Relaxed structures: In3BN4

Hydrostatic pressure was applied to In3BN4. The atoms and the lattice relaxed at each pressure.

In3BN4 (P-43m), relaxed in LDA (VASP):
{"group": "P-43m", "cell": {"a": 4.592}, "sites": [["B", "1a", 0, 0, 0], ["In", "3c", 0, 0.5, 0.5], ["N", "4e", 0.2036, 0.2036, 0.2036]]}

In3BN4 (P-43m), relaxed in vdW-DF3-opt2 (Quantum ESPRESSO):
{"group": "P-43m", "cell": {"a": 4.65}, "sites": [["B", "1a", 0, 0, 0], ["In", "3c", 0, 0.5, 0.5], ["N", "4e", 0.2034, 0.2034, 0.2034]]}

In3BN4 (P-43m), relaxed in HSE06 (our DFT code):
{"group": "P-43m", "cell": {"a": 4.625}, "sites": [["B", "1a", 0, 0, 0], ["In", "3c", 0, 0.5, 0.5], ["N", "4e", 0.205, 0.205, 0.205]]}

In3BN4 (P-43m), at 3 GPa, relaxed in r2SCAN (our DFT code):
{"group": "P-43m", "cell": {"a": 4.616}, "sites": [["B", "1a", 0, 0, 0], ["In", "3c", 0, 0.5, 0.5], ["N", "4e", 0.2041, 0.2041, 0.2041]]}

In3BN4 (P-43m), at 3 GPa, relaxed in PBEsol (our DFT code):
{"group": "P-43m", "cell": {"a": 4.603}, "sites": [["B", "1a", 0, 0, 0], ["In", "3c", 0, 0.5, 0.5], ["N", "4e", 0.2034, 0.2034, 0.2034]]}

In3BN4 (P-43m), at 3 GPa, relaxed in LDA (VASP):
{"group": "P-43m", "cell": {"a": 4.569}, "sites": [["B", "1a", 0, 0, 0], ["In", "3c", 0, 0.5, 0.5], ["N", "4e", 0.2035, 0.2035, 0.2035]]}

In3BN4 (P-43m), at 3 GPa, relaxed in vdW-DF3-opt2 (Quantum ESPRESSO):
{"group": "P-43m", "cell": {"a": 4.623}, "sites": [["B", "1a", 0, 0, 0], ["In", "3c", 0, 0.5, 0.5], ["N", "4e", 0.2034, 0.2034, 0.2034]]}

In3BN4 (P-43m), at 3 GPa, relaxed in HSE06 (our DFT code):
{"group": "P-43m", "cell": {"a": 4.601}, "sites": [["B", "1a", 0, 0, 0], ["In", "3c", 0, 0.5, 0.5], ["N", "4e", 0.2049, 0.2049, 0.2049]]}

In3BN4 (P-43m), at 6 GPa, relaxed in r2SCAN (our DFT code):
{"group": "P-43m", "cell": {"a": 4.592}, "sites": [["B", "1a", 0, 0, 0], ["In", "3c", 0, 0.5, 0.5], ["N", "4e", 0.204, 0.204, 0.204]]}

In3BN4 (P-43m), at 6 GPa, relaxed in PBEsol (our DFT code):
{"group": "P-43m", "cell": {"a": 4.579}, "sites": [["B", "1a", 0, 0, 0], ["In", "3c", 0, 0.5, 0.5], ["N", "4e", 0.2034, 0.2034, 0.2034]]}

In3BN4 (P-43m), at 6 GPa, relaxed in LDA (VASP):
{"group": "P-43m", "cell": {"a": 4.546}, "sites": [["B", "1a", 0, 0, 0], ["In", "3c", 0, 0.5, 0.5], ["N", "4e", 0.2034, 0.2034, 0.2034]]}

In3BN4 (P-43m), at 6 GPa, relaxed in vdW-DF3-opt2 (Quantum ESPRESSO):
{"group": "P-43m", "cell": {"a": 4.598}, "sites": [["B", "1a", 0, 0, 0], ["In", "3c", 0, 0.5, 0.5], ["N", "4e", 0.2033, 0.2033, 0.2033]]}

In3BN4 (P-43m), at 6 GPa, relaxed in HSE06 (our DFT code):
{"group": "P-43m", "cell": {"a": 4.578}, "sites": [["B", "1a", 0, 0, 0], ["In", "3c", 0, 0.5, 0.5], ["N", "4e", 0.2048, 0.2048, 0.2048]]}

In3BN4 (P-43m), at 9 GPa, relaxed in r2SCAN (our DFT code):
{"group": "P-43m", "cell": {"a": 4.57}, "sites": [["B", "1a", 0, 0, 0], ["In", "3c", 0, 0.5, 0.5], ["N", "4e", 0.204, 0.204, 0.204]]}

In3BN4 (P-43m), at 9 GPa, relaxed in PBEsol (our DFT code):
{"group": "P-43m", "cell": {"a": 4.556}, "sites": [["B", "1a", 0, 0, 0], ["In", "3c", 0, 0.5, 0.5], ["N", "4e", 0.2033, 0.2033, 0.2033]]}

In3BN4 (P-43m), at 9 GPa, relaxed in LDA (VASP):
{"group": "P-43m", "cell": {"a": 4.525}, "sites": [["B", "1a", 0, 0, 0], ["In", "3c", 0, 0.5, 0.5], ["N", "4e", 0.2034, 0.2034, 0.2034]]}

In3BN4 (P-43m), at 9 GPa, relaxed in vdW-DF3-opt2 (Quantum ESPRESSO):
{"group": "P-43m", "cell": {"a": 4.574}, "sites": [["B", "1a", 0, 0, 0], ["In", "3c", 0, 0.5, 0.5], ["N", "4e", 0.2033, 0.2033, 0.2033]]}

In3BN4 (P-43m), at 9 GPa, relaxed in HSE06 (our DFT code):
{"group": "P-43m", "cell": {"a": 4.557}, "sites": [["B", "1a", 0, 0, 0], ["In", "3c", 0, 0.5, 0.5], ["N", "4e", 0.2047, 0.2047, 0.2047]]}
